Relaxed structures: GeI2

Sheets with different numbers of (0001) layers were taken from layered GeI2, stacked as in the bulk. Each sheet stands free in vacuum, and its atoms and in-plane lattice relaxed.

GeI2 (P-3m1), relaxed in LDA (GPAW):
{"group": "P-3m1", "cell": {"a": 4.149, "c": 6.646}, "sites": [["Ge", "1a", 0, 0, 0], ["I", "2d", "1/3", "2/3", 0.2598]]}

A sheet of GeI2 (P-3m1), 2 layers, relaxed in LDA (GPAW):
6
Lattice="4.1434 0 0 -2.0717 3.5883 0 0 0 23.3939" pbc="T T F"
I 2.072 1.196 6.642
Ge 0 0 8.366
I 0 2.392 10.097
I 2.072 1.196 13.297
Ge 0 0 15.028
I 0 2.392 16.752

A sheet of GeI2 (P-3m1), 4 layers, relaxed in LDA (GPAW):
12
Lattice="4.1452 0 0 -2.0726 3.5899 0 0 0 37.1331" pbc="T T F"
I 2.073 1.197 6.856
Ge 0 0 8.58
I 0 2.393 10.31
I 2.073 1.197 13.507
Ge 0 0 15.236
I 0 2.393 16.967
I 2.073 1.197 20.167
Ge 0 0 21.897
I 0 2.393 23.626
I 2.073 1.197 26.823
Ge 0 0 28.554
I 0 2.393 30.277
